Relaxed structures: TiCrCo2Sb2

A uniaxial stress strained TiCrCo2Sb2 along [11-20]. Positive strain is tensile. Indices refer to the conventional cell of the ordered crystal (R3m). On the cubic axes of the simpler crystal in which Ti and Cr aren't told apart, [11-20] is of the type <110>. The atoms and the rest of the lattice relaxed, so that the only stress is the imposed one.

TiCrCo2Sb2 (R3m), +0.5% uniaxial strain along [11-20], spin-polarized, relaxed in PBEsol (VASP):
{"group": "Cm", "cell": {"a": 7.077, "b": 4.112, "c": 7.062, "beta": 109.55}, "sites": [["Co", "2a", 0.124, 0.5, 0.8706], ["Co", "2a", 0.1252, 0, 0.3747], ["Cr", "2a", 0.0011, 0, 0.0031], ["Sb", "2a", 0.248, 0.5, 0.2452], ["Sb", "2a", 0.2514, 0, 0.7554], ["Ti", "2a", 0.0004, 0.5, 0.501]]}

TiCrCo2Sb2 (R3m), +1% uniaxial strain along [11-20], spin-polarized, relaxed in PBEsol (VASP):
{"group": "Cm", "cell": {"a": 7.067, "b": 4.133, "c": 7.053, "beta": 109.58}, "sites": [["Co", "2a", 0.1244, 0.5, 0.8704], ["Co", "2a", 0.1254, 0, 0.3745], ["Cr", "2a", 0.0011, 0, 0.0031], ["Sb", "2a", 0.2477, 0.5, 0.2455], ["Sb", "2a", 0.251, 0, 0.7557], ["Ti", "2a", 0.0004, 0.5, 0.501]]}

TiCrCo2Sb2 (R3m), +1.5% uniaxial strain along [11-20], spin-polarized, relaxed in PBEsol (VASP):
{"group": "Cm", "cell": {"a": 7.057, "b": 4.153, "c": 7.044, "beta": 109.62}, "sites": [["Co", "2a", 0.1248, 0.5, 0.8701], ["Co", "2a", 0.1256, 0, 0.3742], ["Cr", "2a", 0.0011, 0, 0.003], ["Sb", "2a", 0.2474, 0.5, 0.2458], ["Sb", "2a", 0.2507, 0, 0.7559], ["Ti", "2a", 0.0004, 0.5, 0.501]]}

TiCrCo2Sb2 (R3m), +1.5% uniaxial strain along [11-20], other dimensions held, spin-polarized, relaxed in PBEsol (VASP):
{"group": "Cm", "cell": {"a": 7.087, "b": 4.153, "c": 7.071, "beta": 109.52}, "sites": [["Co", "2a", 0.1244, 0.5, 0.8703], ["Co", "2a", 0.1255, 0, 0.3743], ["Cr", "2a", 0.0011, 0, 0.0031], ["Sb", "2a", 0.2478, 0.5, 0.2457], ["Sb", "2a", 0.2509, 0, 0.7555], ["Ti", "2a", 0.0004, 0.5, 0.501]]}
